Computed properties of Sr2AuAsO6 (C2/m)

This crystal was derived from Sr2AuBiO6 (C2/m) by replacing Bi by As.

Method
We optimised the atoms and lattice with plane-wave r2SCAN in VASP, keeping the symmetry. For comparison we relaxed it with the hybrid HSE06 (VASP), PBEsol (VASP) and the machine-learned potential MACE-MPA-0.

Computing times, on virtual CPUs of a shared AMD EPYC server
Method | k-points | One run
r2SCAN (VASP) | 5×5×5 | not given
PBEsol (VASP) | 5×5×5 | not given
SCAN (GPAW) | 5×5×5 | 15 min on 2 CPUs
HSEsol (VASP) | 3×3×3 | not given
HSE06 (VASP) | 3×3×3 | not given
MACE-MPA-0 | n/a | under 1 s on 1 CPU
One run is the wall time to compute the 10-atom cell from scratch, at fixed geometry with those k-points, plus any analysis of its bands, orbitals and charges, which differs between methods. Semilocal runs correct the energies, forces and stresses of HSEsol (VASP) and HSE06 (VASP) for a coarse k-mesh, and a single run's time leaves them out.

The HSE06 k-mesh is coarse, which can put its gap about 0.05 eV off.

Structure
The crystal is monoclinic, C2/m (No. 12), with a = 10.611 Å, b = 5.293 Å, c = 5.061 Å, β = 111.3°. Its sites are O 4i (0.1673, 0, 0.257), 8j (0.4310, 0.252, 0.183); Sr 4i (0.7348, 0, 0.219); Au 2d (0, 1/2, 1/2); As 2a (0, 0, 0). Sr has 8 O at 2.47 to 2.95 Å; As has 6 O at 1.78 to 1.90 Å; Au has 4 O at 2.01 Å.

Properties
Property | r2SCAN | HSE06 | PBEsol | MACE-MPA-0
Band gap (eV) | 1.93 | 3.27 | 1.67 | n/a
Formation energy (eV/atom) | −1.926 | −1.744 | −1.828 | −1.833
Volume per atom (Å³) | 13.24 | 13.17 | 13.16 | 13.85
Mean static permittivity | n/a | n/a | 14.3 | n/a
Bulk modulus (GPa) | 127 | n/a | 124 | 95
Harmonic-mean electron mass (m_e) | n/a | 2.598 | n/a | n/a
Harmonic-mean hole mass (m_e) | 2.91 | 2.97 | 2.94 | n/a
Long-wavelength refractive index | n/a | n/a | 2.33 | n/a
Shear modulus (GPa) | 43 | n/a | 42 | 36
Debye temperature from elasticity (K) | 355 | n/a | 353 | 327

In r2SCAN the gap is direct; the valence edge is mainly O p and Au d; the conduction edge is mainly O p and Au d.

Stability
At 0 K, PBEsol finds no imaginary vibration at the zone centre.